Relaxed structures: Ti2NbN3

In Ti2NbN3, every Ti atom was replaced by V, Zr or Hf. Each began in the structure of Ti2NbN3, and the atoms and the lattice relaxed within its symmetry.

V2NbN3 (P-3m1), unstable to distortion according to a learned potential, relaxed in PBEsol (VASP):
{"group": "P-3m1", "cell": {"a": 2.953, "c": 7.274}, "sites": [["N", "1a", 0, 0, 0], ["N", "2d", "1/3", "2/3", 0.3144], ["Nb", "1b", 0, 0, 0.5], ["V", "2d", "1/3", "2/3", 0.8433]]}

Hf2NbN3 (P-3m1), relaxed in PBEsol (VASP):
{"group": "P-3m1", "cell": {"a": 3.154, "c": 7.691}, "sites": [["Hf", "2d", "1/3", "2/3", 0.8276], ["N", "1a", 0, 0, 0], ["N", "2d", "1/3", "2/3", 0.3326], ["Nb", "1b", 0, 0, 0.5]]}

V2NbN3 (P-3m1), held on the lattice of Ti2NbN3, relaxed in PBEsol (VASP):
{"group": "P-3m1", "cell": {"a": 3.008, "c": 7.434}, "sites": [["N", "1a", 0, 0, 0], ["N", "2d", "1/3", "2/3", 0.3156], ["Nb", "1b", 0, 0, 0.5], ["V", "2d", "1/3", "2/3", 0.8442]]}
